Crystal record: SiGe3N4S2 (P1)

This crystal was derived from Si2N2O (Cmc21) by replacing 75% of the Si by Ge in an ordered pattern, then replacing O by S.

How was it computed?
We optimised the atoms and lattice with plane-wave PBE in VASP. We then ran the hybrid HSE06@PBE (GPAW) on the result. For comparison we relaxed it with the machine-learned potential MACE-MPA-0.

Computing times, on virtual CPUs of a shared server
Method | k-points | One run
PBE (VASP) | 5×5×5 | not given
r2SCAN (VASP) | 5×5×5 | not given
HSE06@PBE (GPAW) | 3×3×3 | 2.5 min on 2 CPUs
MACE-MPA-0 | n/a | under 1 s on 1 CPU
One run is the wall time to compute the 10-atom cell from scratch, at fixed geometry with those k-points, plus any analysis of its bands, orbitals and charges, which differs between methods.

The HSE06@PBE k-mesh misses a band edge, which was reached by a step of 0.19 eV along the PBE bands. The formation energy's elemental references include the S8 molecule.

Where are the atoms?
The crystal is triclinic, P1 (No. 1), with a = 5.103 Å, b = 5.781 Å, c = 6.062 Å, α = 61.7°, β = 89.7°, γ = 89.9°. Its sites are N (0.641, 0.646, 0.442), (0.119, 0.344, 0.577), (0.143, 0.924, 0.423), (0.640, 0.100, 0.568); S (0.151, 0.699, 0.004), (0.645, 0.283, 0.987); Ge (0.288, 0.663, 0.367), (0.789, 0.974, 0.359), (0.287, 0.031, 0.644); Si (0.785, 0.336, 0.629).

What is known of its stability?
At 0 K, MACE-MPA-0 finds no imaginary vibration in a supercell of 80 atoms.

What does the calculation predict?
Property | Method and value
Band gap (eV) | PBE gives 2.53, HSE06@PBE gives 3.74
Formation energy (eV/atom) | PBE gives −0.295, MACE-MPA-0 gives −0.311
Volume per atom (Å³) | PBE gives 15.74, MACE-MPA-0 gives 15.50
Bulk modulus (GPa) | MACE-MPA-0 gives 62
Harmonic-mean electron mass (m_e) | PBE gives 0.387

In PBE the gap is indirect; the valence edge is mainly N p and S p; the conduction edge is mainly Ge s and N s.